Relaxed structures: HfTa2WSi2

One point defect at a time was put into HfTa2WSi2: Si-on-Ta antisite; Hf-on-W antisite. The perfect cell has 36 atoms. Its lattice was held, and the atoms relaxed.

A neutral Si-on-Ta antisite in HfTa2WSi2 (Fmm2), 36-atom cell, relaxed in r2SCAN:
36
Lattice="0 0 8.7345 0 -8.757 0 7.585 0 -4.3672" pbc="T T T"
Ta 7.534 -2.929 -4.326
Hf 7.581 -8.754 -3.011
Si 3.788 -6.577 -2.18
Si 6.322 -6.547 -2.174
Si 3.81 -2.2 -2.085
Si 6.312 -2.162 -2.147
W 5.066 -8.731 -1.492
W 7.582 -4.348 -1.507
Ta 2.528 -7.338 0.018
Ta 0.013 -5.795 0.005
Ta 5.044 -5.795 0.005
Ta 5.107 -2.929 0.041
Ta 2.528 -1.421 0.053
Hf 2.528 -4.382 1.333
Hf 5.061 -8.754 1.356
Si 1.264 -6.546 2.21
Si 3.792 -6.546 2.21
Si 6.319 -6.547 2.193
Si 1.271 -2.195 2.212
Si 3.786 -2.195 2.212
Si 6.329 -2.162 2.22
W 2.528 -8.725 2.825
W 7.576 -8.731 2.875
W 5.059 -4.348 2.86
Ta 0.001 -7.341 4.37
Ta 5.055 -7.341 4.37
Ta 2.528 -5.763 4.384
Ta 0.076 -1.474 4.393
Ta 4.981 -1.474 4.393
Si 2.528 -3.124 4.613
Hf 0.014 -4.362 5.73
Hf 5.042 -4.362 5.73
Hf 2.528 -0.047 5.712
Si 1.268 -6.577 6.554
Si 1.247 -2.2 6.65
W 2.528 -4.423 7.271

A neutral Si-on-Ta antisite in HfTa2WSi2 (Fmm2), 36-atom cell, relaxed in PBEsol:
36
Lattice="0 0 8.6905 0 -8.7089 0 7.5667 0 -4.3453" pbc="T T T"
Ta 7.523 -2.917 -4.302
Hf 7.563 -8.708 -2.997
Si 3.779 -6.54 -2.167
Si 6.306 -6.514 -2.162
Si 3.794 -2.19 -2.081
Si 6.297 -2.152 -2.133
W 5.053 -8.686 -1.477
W 7.556 -4.328 -1.495
W 2.522 -4.397 -1.445
Ta 2.522 -7.301 0.02
Ta 0.012 -5.759 0.007
Ta 5.032 -5.759 0.007
Ta 5.088 -2.917 0.043
Ta 2.522 -1.409 0.053
Hf 5.048 -8.708 1.348
Hf 2.522 -4.355 1.329
Si 1.261 -6.509 2.201
Si 3.784 -6.509 2.201
Si 6.306 -6.514 2.183
Si 1.27 -2.182 2.207
Si 3.775 -2.182 2.207
Si 6.314 -2.152 2.212
W 2.522 -8.673 2.821
W 5.055 -4.328 2.85
W 7.558 -8.686 2.868
Ta 0.003 -7.306 4.349
Ta 5.042 -7.306 4.349
Ta 2.522 -5.724 4.362
Ta 0.071 -1.458 4.375
Ta 4.974 -1.458 4.375
Si 2.522 -3.1 4.52
Hf 0.014 -4.339 5.697
Hf 5.03 -4.339 5.697
Hf 2.522 -0.042 5.681
Si 1.265 -6.54 6.524
Si 1.25 -2.19 6.61

A neutral Hf-on-W antisite in HfTa2WSi2 (Fmm2), 36-atom cell, relaxed in r2SCAN:
{"group": "Amm2", "cell": {"a": 8.757, "b": 15.17, "c": 8.734}, "sites": [["Hf", "2a", 0, 0, 0.5123], ["Hf", "2b", 0.5, 0, 0.0003], ["Hf", "2b", 0.5, 0, 0.3252], ["Hf", "4d", 0, 0.1659, 0.0118], ["Hf", "4e", 0.5, 0.1668, 0.5113], ["Si", "8f", 0.2457, 0.085, 0.4138], ["Si", "8f", 0.2497, 0.0835, 0.9121], ["Si", "8f", 0.2497, 0.2496, 0.9141], ["Ta", "4c", 0.1623, 0, 0.1623], ["Ta", "4c", 0.3363, 0, 0.6625], ["Ta", "8f", 0.1616, 0.1673, 0.6648], ["Ta", "8f", 0.3363, 0.1659, 0.1647], ["W", "2a", 0, 0, 0.8379], ["W", "4d", 0, 0.1677, 0.3389], ["W", "4e", 0.5, 0.1683, 0.8362]]}

A neutral Hf-on-W antisite in HfTa2WSi2 (Fmm2), 36-atom cell, relaxed in PBEsol:
{"group": "Amm2", "cell": {"a": 8.709, "b": 15.133, "c": 8.691}, "sites": [["Hf", "2a", 0, 0, 0.487], ["Hf", "2b", 0.5, 0, 0.6749], ["Hf", "2b", 0.5, 0, 0.9992], ["Hf", "4d", 0, 0.1661, 0.9878], ["Hf", "4e", 0.5, 0.1667, 0.4884], ["Si", "8f", 0.2459, 0.0848, 0.5862], ["Si", "8f", 0.2495, 0.0835, 0.0877], ["Si", "8f", 0.2498, 0.2496, 0.0862], ["Ta", "4c", 0.1617, 0, 0.8373], ["Ta", "4c", 0.3369, 0, 0.3371], ["Ta", "8f", 0.1611, 0.1673, 0.3355], ["Ta", "8f", 0.3368, 0.1662, 0.8355], ["W", "2a", 0, 0, 0.1624], ["W", "4d", 0, 0.1675, 0.6615], ["W", "4e", 0.5, 0.1679, 0.1641]]}
